Crystal record: ZrInSi2 (P4/mmm)

ZrInSi2 was modelled from ZrInAl2 (P4/mmm) by replacing Al by Si.

We optimised the atoms and lattice with plane-wave r2SCAN in our DFT code, keeping the symmetry. For comparison we relaxed it with the hybrid HSE06 (our DFT code).

Computing times, on virtual CPUs of a shared AMD EPYC server
Method | k-points | One run
r2SCAN (our DFT code) | 9×9×9 | 17 s on 1 CPU
r2SCAN-L (VASP) | 9×9×9 | not given
LAK (VASP) | 9×9×9 | not given
HSE06 (our DFT code) | 7×7×7 | 24 s on 2 CPUs
One run is the wall time to compute the 4-atom cell from scratch, at fixed geometry with those k-points, plus any analysis of its bands, orbitals and charges, which differs between methods.

A machine-learned potential finds that this structure, once disturbed, distorts and gains at least 11 meV per atom. The plasma energy is the unscreened one, from the bands' slopes on the Fermi surface, which was sampled on a fine grid of its own, and not on the k-mesh. It is not the plasmon's energy, which is shifted by transitions between bands. Among metals that have been measured, Drude fits to optical data mostly come within 10% of such values for simple and noble metals. They are up to about 40% lower for transition metals and their compounds, and lower still for strongly correlated ones. The mean over directions is a root mean square. The product ρλ of resistivity and mean free path follows from the Fermi surface alone, which was sampled on a fine grid of its own, and not on the k-mesh. It assumes one mean free path λ for all electrons, and gives neither ρ nor λ by itself. The smaller it is, the less resistivity a thin film's or wire's surfaces add. As a guide to real films it is rough: among metals that have been measured, fits to resistivity against thickness match it for some, and are larger for most, at times tenfold. The mean over directions is a harmonic one. HSE06 tends to make a metal's bands too wide and its moments too large, so a GGA is often nearer to measurement.

The crystal is tetragonal (P4/mmm). Its primitive cell in JSON:
{"lattice_angstrom": [[4.4065, 0.0, 0.0], [0.0, 4.4065, 0.0], [0.0, 0.0, 3.7673]], "species": ["Si", "Si", "Zr", "In"], "fractional": [[0.0, 0.5, 0.5], [0.5, 0.0, 0.5], [0.0, 0.0, 0.0], [0.5, 0.5, 0.0]]}

Property | Method and value
Formation energy (eV/atom) | r2SCAN gives −0.061, HSE06 gives −0.077
Volume per atom (Å³) | r2SCAN gives 18.29, HSE06 gives 18.13
Drude plasma energy (mean over directions), in eV | r2SCAN gives 7.15
Resistivity times mean free path, ρλ (mean over directions), in 10⁻¹⁶ Ω m² | r2SCAN gives 8.25

It has no band gap in r2SCAN, and the states at the Fermi level are mainly Zr d and Si p. It has none in HSE06 either. The machine-learned potential PET-OMAD-S disagrees on the formation energy, giving −0.205 eV/atom. LAK in the program VASP disagrees on the formation energy, giving 0.066 eV/atom.

At 0 K, HSE06 finds it unstable against strain.